Relaxed structures: Al5GaN6

In Al5GaN6, a fraction x of the Al atoms was replaced by In. Every composition used one cell of 12 atoms with 5 of these sites, and the atoms and the lattice relaxed.

Al4InGaN6 (Cm), relaxed in PBEsol (VASP):
{"group": "Cm", "cell": {"a": 5.522, "b": 9.575, "c": 5.141, "beta": 90.06}, "sites": [["Al", "4b", 0.1626, 0.1713, 0.9989], ["Al", "4b", 0.3339, 0.3322, 0.4969], ["Ga", "2a", 0.1766, 0.5, 0.999], ["In", "2a", 0.3308, 0, 0.4941], ["N", "2a", 0.2008, 0.5, 0.3782], ["N", "2a", 0.3257, 0, 0.9172], ["N", "4b", 0.149, 0.1842, 0.3664], ["N", "4b", 0.3375, 0.3293, 0.8685]]}

Al2In3GaN6 (Cm), relaxed in PBEsol (VASP):
{"group": "Cm", "cell": {"a": 5.774, "b": 9.981, "c": 5.378, "beta": 90.06}, "sites": [["Al", "4b", 0.1643, 0.1633, 0.4983], ["Ga", "2a", 0.0095, 0, 0.9986], ["In", "2a", 0.1749, 0.5, 0.4952], ["In", "4b", 0.4938, 0.1718, 0.9981], ["N", "2a", 0.0356, 0, 0.3652], ["N", "2a", 0.1898, 0.5, 0.8976], ["N", "4b", 0.1542, 0.1539, 0.8492], ["N", "4b", 0.4828, 0.1838, 0.4012]]}

AlIn4GaN6 (Cm), relaxed in PBEsol (VASP):
{"group": "Cm", "cell": {"a": 5.894, "b": 10.226, "c": 5.48, "beta": 90.06}, "sites": [["Al", "2a", 0.494, 0.5, 0.4977], ["Ga", "2a", 0.1748, 0.5, 0.9986], ["In", "4b", 0.0052, 0.337, 0.496], ["In", "4b", 0.1606, 0.1618, 0.9971], ["N", "2a", 0.1994, 0.5, 0.3561], ["N", "2a", 0.4733, 0.5, 0.8449], ["N", "4b", 0.0116, 0.3451, 0.891], ["N", "4b", 0.1518, 0.1514, 0.3922]]}
